Relaxed structures: Sn2Ge2SSe7

A uniaxial stress strained Sn2Ge2SSe7 along [001]. Positive strain is tensile. Indices refer to the conventional cell of the ordered crystal (Cm). The atoms and the rest of the lattice relaxed, so that the only stress is the imposed one.

Sn2Ge2SSe7 (Cm), +1% uniaxial strain along [001], relaxed in PBE+D3(BJ) (GPAW):
{"group": "Cm", "cell": {"a": 24.504, "b": 3.693, "c": 6.478, "beta": 104.63}, "sites": [["Ge", "2a", 0.0012, 0.5, 0.4966], ["Ge", "2a", 0.2489, 0, 0.251], ["S", "2a", 0.1905, 0.5, 0.0402], ["Se", "2a", 0.0652, 0, 0.7166], ["Se", "2a", 0.0661, 0.5, 0.2384], ["Se", "2a", 0.1825, 0, 0.5065], ["Se", "2a", 0.3127, 0.5, 0.4693], ["Se", "2a", 0.3152, 0, 0.9978], ["Se", "2a", 0.4335, 0, 0.7497], ["Se", "2a", 0.4363, 0.5, 0.2831], ["Sn", "2a", 0.2486, 0.5, 0.7548], ["Sn", "2a", 0.4993, 0.5, 0.9959]]}

Sn2Ge2SSe7 (Cm), +2% uniaxial strain along [001], relaxed in PBE+D3(BJ) (GPAW):
{"group": "Cm", "cell": {"a": 24.409, "b": 3.685, "c": 6.543, "beta": 104.83}, "sites": [["Ge", "2a", 0.0013, 0.5, 0.4967], ["Ge", "2a", 0.2488, 0, 0.2506], ["S", "2a", 0.1904, 0.5, 0.0397], ["Se", "2a", 0.0654, 0, 0.7174], ["Se", "2a", 0.0663, 0.5, 0.2387], ["Se", "2a", 0.1823, 0, 0.5068], ["Se", "2a", 0.3127, 0.5, 0.4691], ["Se", "2a", 0.3154, 0, 0.9982], ["Se", "2a", 0.4333, 0, 0.7493], ["Se", "2a", 0.4362, 0.5, 0.2829], ["Sn", "2a", 0.2487, 0.5, 0.7548], ["Sn", "2a", 0.4992, 0.5, 0.9959]]}

Sn2Ge2SSe7 (Cm), +3% uniaxial strain along [001], relaxed in PBE+D3(BJ) (GPAW):
{"group": "Cm", "cell": {"a": 24.272, "b": 3.678, "c": 6.607, "beta": 105.07}, "sites": [["Ge", "2a", 0.0015, 0.5, 0.4969], ["Ge", "2a", 0.2487, 0, 0.25], ["S", "2a", 0.1901, 0.5, 0.039], ["Se", "2a", 0.0657, 0, 0.7184], ["Se", "2a", 0.0665, 0.5, 0.2389], ["Se", "2a", 0.1821, 0, 0.507], ["Se", "2a", 0.3129, 0.5, 0.4692], ["Se", "2a", 0.3158, 0, 0.9986], ["Se", "2a", 0.4329, 0, 0.7488], ["Se", "2a", 0.436, 0.5, 0.2826], ["Sn", "2a", 0.2488, 0.5, 0.7549], ["Sn", "2a", 0.4991, 0.5, 0.9959]]}

Sn2Ge2SSe7 (Cm), +3% uniaxial strain along [001], other dimensions held, relaxed in PBE+D3(BJ) (GPAW):
{"group": "Cm", "cell": {"a": 24.641, "b": 3.701, "c": 6.607, "beta": 104.89}, "sites": [["Ge", "2a", 0.001, 0.5, 0.4962], ["Ge", "2a", 0.249, 0, 0.2508], ["S", "2a", 0.1913, 0.5, 0.0411], ["Se", "2a", 0.0644, 0, 0.7156], ["Se", "2a", 0.0654, 0.5, 0.2384], ["Se", "2a", 0.1832, 0, 0.5077], ["Se", "2a", 0.3121, 0.5, 0.4689], ["Se", "2a", 0.3146, 0, 0.9974], ["Se", "2a", 0.4341, 0, 0.7502], ["Se", "2a", 0.4368, 0.5, 0.2827], ["Sn", "2a", 0.2487, 0.5, 0.755], ["Sn", "2a", 0.4993, 0.5, 0.9959]]}
